Monoclinic HgCd2O3 from first principles

This crystal was modelled from HgZn2O3 (Cm; itself made from ZnO by substitution) by replacing Zn by Cd.

How was it computed?
PBE: plane-wave DFT (VASP), gave the structure
mBJ: DFT with a model potential (VASP), at the PBE geometry
SevenNet-l3i5: machine-learned potential, relaxed for itself

Computing times, on virtual CPUs of a shared server
Method | k-points | One run
PBE (VASP) | 10×10×4 | 2.2 min on 12 CPUs
mBJ (VASP) | 10×10×4 | 30 min on 8 CPUs
SevenNet-l3i5 | n/a | 1 s on 1 CPU
One run is the wall time to compute the 12-atom cell from scratch, at fixed geometry with those k-points, plus any analysis of its bands, orbitals and charges, which differs between methods.

Spin-orbit coupling is left out of the properties listed below, though the crystal holds Hg.

Where are the atoms?
data_HgCd2O3
_symmetry_space_group_name_H-M 'Cm'
_symmetry_Int_Tables_number 8
_cell_length_a 13.383
_cell_length_b 3.716
_cell_length_c 8.738
_cell_angle_alpha 90
_cell_angle_beta 103.53
_cell_angle_gamma 90
loop_
_atom_site_label
_atom_site_fract_x
_atom_site_fract_y
_atom_site_fract_z
O1 0.4064 0 0.9374
O2 0.6848 0 0.9919
O3 0.0721 0 0.2605
O4 0.3504 0 0.3157
O5 0.7389 0 0.584
O6 0.0155 0 0.6413
Cd1 0.2767 0 0.0592
Cd2 0.5551 0 0.1159
Cd3 0.9424 0 0.3853
Cd4 0.221 0 0.441
Hg1 0.6115 0 0.7285
Hg2 0.8858 0 0.7786

Cd has 4 O at 2.22 to 2.26 Å; Hg has 4 O at 2.28 to 2.35 Å.

What is known of its stability?
At 0 K, SevenNet-l3i5 finds no imaginary vibration in a supercell of 48 atoms.

What does the calculation predict?
Band gap (eV): PBE gives 0.00, mBJ gives 0.71
Formation energy (eV/atom): PBE gives −0.735
Volume per atom (Å³): PBE gives 17.60, SevenNet-l3i5 gives 17.52
Bulk modulus (GPa): SevenNet-l3i5 gives 82

It has no band gap in PBE.